Crystal record: Ta2W3Mo3 (Pmm2)

The starting structure is that of W (Im-3m), with 3/8 of the W replaced by Mo and 1/4 of the W replaced by Ta in one ordered arrangement.

The geometry is from PBE (VASP, 500 eV cutoff) under symmetry constraints. Values from the machine-learned potential MACE-MPA-0 and r2SCAN+rVV10 (VASP) follow a separate relaxation.

Computing times, on virtual CPUs of a shared server
Method | k-points | One run
PBE (VASP) | 11×8×4 | 1.8 min on 6 CPUs
r2SCAN+rVV10 (VASP) | 11×8×4 | 2.6 min on 8 CPUs
MACE-MPA-0 | n/a | under 1 s on 1 CPU
One run is the wall time to compute the 8-atom cell from scratch, at fixed geometry with those k-points, plus any analysis of its bands, orbitals and charges, which differs between methods.

The density of states is a broadened average over interpolated bands, and can be 20% or more from the value at the Fermi level itself.

Method | Formation energy (eV/atom) | Volume per atom (Å³) | Bulk modulus (GPa) | Density of states at E_F (states/eV per atom)
PBE | −0.087 | 16.48 | n/a | 0.42
MACE-MPA-0 | −0.089 | 16.40 | 323 | n/a
r2SCAN+rVV10 | −0.087 | 16.14 | n/a | 0.38

It has no band gap in PBE, and the states at the Fermi level are mainly Mo d and W d.

At 0 K, MACE-MPA-0 finds no imaginary vibration in a supercell of 64 atoms.

The crystal is orthorhombic (Pmm2). Its primitive cell in POSCAR format:
Ta2W3Mo3
1.0
3.2055 0 0
0 4.5313 0
0 0 9.075
Mo Ta W
3 2 3
Direct
0.5 0 0.7516
0.5 0 0.2493
0 0.5 0.2457
0 0.5 0.7542
0.5 0.5 0.4942
0 0 0.0009
0.5 0.5 0.0057
0 0 0.4984